Relaxed structures: GaP

One point defect at a time was put into GaP: Ga-on-P antisite; Ga vacancy; H interstitial. The perfect cell has 32 atoms. Its lattice was held, and the atoms relaxed.

A neutral Ga-on-P antisite in GaP (F-43m), 32-atom cell, spin-polarized, relaxed in PBE (VASP):
{"group": "I-43m", "cell": {"a": 11.012}, "sites": [["Ga", "2a", 0, 0, 0], ["Ga", "8c", 0.1287, 0.1287, 0.1287], ["Ga", "24g", 0.124, 0.124, 0.6254], ["P", "6b", 0, 0, 0.5], ["P", "24g", 0.0002, 0.2515, 0.2515]]}
